Relaxed structures: Mn2GeI6

In Mn2GeI6, every I atom was replaced by Cl or Br. Each began in the structure of Mn2GeI6, and the atoms and the lattice relaxed within its symmetry.

Mn2GeI6 (P-31m), spin-polarized, relaxed in rev-vdW-DF2 (VASP):
{"group": "P-31m", "cell": {"a": 7.197, "c": 6.785}, "sites": [["Ge", "1a", 0, 0, 0], ["I", "6k", 0, 0.3444, 0.2473], ["Mn", "2c", "1/3", "2/3", 0]]}

Mn2GeI6 (P-31m), spin-polarized, relaxed in LDA (GPAW):
{"group": "P-31m", "cell": {"a": 7.039, "c": 6.6}, "sites": [["Ge", "1a", 0, 0, 0], ["I", "6k", 0, 0.3445, 0.2488], ["Mn", "2c", "1/3", "2/3", 0]]}

Mn2GeCl6 (P-31m), spin-polarized, relaxed in LDA (GPAW):
{"group": "P-31m", "cell": {"a": 6.333, "c": 5.619}, "sites": [["Cl", "6k", 0, 0.3495, 0.2461], ["Ge", "1a", 0, 0, 0], ["Mn", "2c", "1/3", "2/3", 0]]}

Mn2GeBr6 (P-31m), spin-polarized, relaxed in LDA (GPAW):
{"group": "P-31m", "cell": {"a": 6.609, "c": 6.059}, "sites": [["Br", "6k", 0, 0.3477, 0.2484], ["Ge", "1a", 0, 0, 0], ["Mn", "2c", "1/3", "2/3", 0]]}

Mn2GeBr6 (P-31m), spin-polarized, relaxed in r2SCAN+rVV10 (VASP):
{"group": "P-31m", "cell": {"a": 6.758, "c": 6.257}, "sites": [["Br", "6k", 0, 0.346, 0.2448], ["Ge", "1a", 0, 0, 0], ["Mn", "2c", "1/3", "2/3", 0]]}
